Computed properties of SbAlNP (P3m1)

SbAlNP was modelled from GaAlNP (P3m1; itself made from AlN by substitution) by replacing Ga by Sb.

Method
We optimised the atoms and lattice with plane-wave PBEsol in Quantum ESPRESSO, keeping the symmetry. For comparison we relaxed it with the machine-learned potential PET-OMat-S and PBE (VASP).

Computing times, on virtual CPUs of a shared server
Method | k-points | One run
PBEsol (Quantum ESPRESSO) | 13×13×7 | 90 s on 2 CPUs
PBE (VASP) | 13×13×7 | not given
r2SCAN (GPAW) | 13×13×7 | not given
PET-OMat-S | n/a | under 1 s on 1 CPU
One run is the wall time to compute the 4-atom cell from scratch, at fixed geometry with those k-points, plus any analysis of its bands, orbitals and charges, which differs between methods.

A machine-learned potential finds that this structure, once disturbed, distorts and gains at least 86 meV per atom. The density of states is a broadened average over interpolated bands, and can be 20% or more from the value at the Fermi level itself. The orbitals' densities at the program's own Fermi level add up to more than the PBEsol density of states. Two such values in three are over 10% too low, and some by half. The formation energy's elemental references include orthorhombic P.

Structure
The crystal is trigonal (P3m1). Its primitive cell in extended XYZ format, in Å:
4
Lattice="1.9575 3.3905 0 1.9575 -3.3905 0 0 0 -5.7054" pbc="T T T"
N 1.957 1.13 -2.139
Al 1.957 1.13 -0.229
P 0 0 -5.171
Sb 0 0 -2.502

Stability
At 0 K, PET-OMat-S finds it unstable, with imaginary vibration in a supercell of 32 atoms (down to 168i cm⁻¹).

Properties
Property | PBEsol | PET-OMat-S | PBE
Formation energy (eV/atom) | −0.043 | −0.011 | −0.030
Volume per atom (Å³) | 18.93 | 19.53 | 19.53
Bulk modulus (GPa) | n/a | 76 | n/a
Density of states at E_F (states/eV per atom) | 0.06 | n/a | 0.07

It has no band gap in PBEsol.